Tetragonal MoWB from first principles

MoWB was derived from W2B (I4/mcm) by making a 1 + 1 superlattice of W and Mo (001) planes.

We optimised the atoms and lattice with plane-wave r2SCAN in our DFT code, keeping the symmetry. For comparison we relaxed it with the hybrid HSE06 (our DFT code) and PBEsol (our DFT code).

Computing times, on virtual CPUs of a shared AMD EPYC server
Method | k-points | One run
r2SCAN (our DFT code) | 6×5×5 | 28 s on 1 CPU
r2SCAN (GPAW) | 6×5×5 | not given
PBEsol (our DFT code) | 6×5×5 | 21 s on 1 CPU
rMGGAC (VASP) | 6×5×5 | not given
r2SCAN+SOC (our DFT code) | 6×5×5 | 80 s on 1 CPU
HSE06 (our DFT code) | 6×5×5 | 71 s on 4 CPUs
PBEsol+DMFT (w2dynamics) | 8×6×6 | not given
One run is the wall time to compute the 12-atom cell from scratch, at fixed geometry with those k-points, plus any analysis of its bands, orbitals and charges, which differs between methods. DMFT's k-points and times are for primitive cells, which can have fewer atoms, and one run covers its bands and all the iterations of its loop.

HSE06 tends to make a metal's bands too wide and its moments too large, so a GGA is often nearer to measurement. The density of states is a broadened average over interpolated bands, and can be 20% or more from the value at the Fermi level itself.

The crystal is tetragonal (P4/mbm). Its primitive cell in POSCAR format:
MoWB
1.0
0 0 4.7602
5.5463 0 0
0 5.5463 0
B Mo W
4 4 4
Direct
0.2536 0 0
0.7464 0.5 0.5
0.2536 0.5 0.5
0.7464 0 0
0 0.8311 0.3311
0 0.1689 0.6689
0 0.6689 0.8311
0 0.3311 0.1689
0.5 0.3296 0.8296
0.5 0.6704 0.1704
0.5 0.1704 0.3296
0.5 0.8296 0.6704

At 0 K, PBEsol finds it unstable, with imaginary vibration at the zone centre (down to 81i cm⁻¹).

Formation energy (eV/atom): r2SCAN gives −0.305, HSE06 gives −0.314, PBEsol gives −0.339
Volume per atom (Å³): r2SCAN gives 12.20, HSE06 gives 12.08, PBEsol gives 12.04
Bulk modulus (GPa): PBEsol gives 329
Density of states within 0.4 eV of E_F (states/eV per atom): r2SCAN gives 0.55, HSE06 gives 0.44, PBEsol gives 0.58
Shear modulus (GPa): PBEsol gives 162
Debye temperature from elasticity (K): PBEsol gives 505

It has no band gap in r2SCAN, and the states at the Fermi level are mainly Mo d and W d. It has none in HSE06 either. Dynamical mean-field theory (PBEsol+DMFT in w2dynamics; U = 3.2 eV and J = 0.53 eV on Mo d) describes the paramagnet at 600 K. Such results depend on U and J. The paramagnet is a Fermi liquid. It has a mass enhancement of 1.1 and no large unscreened d moment.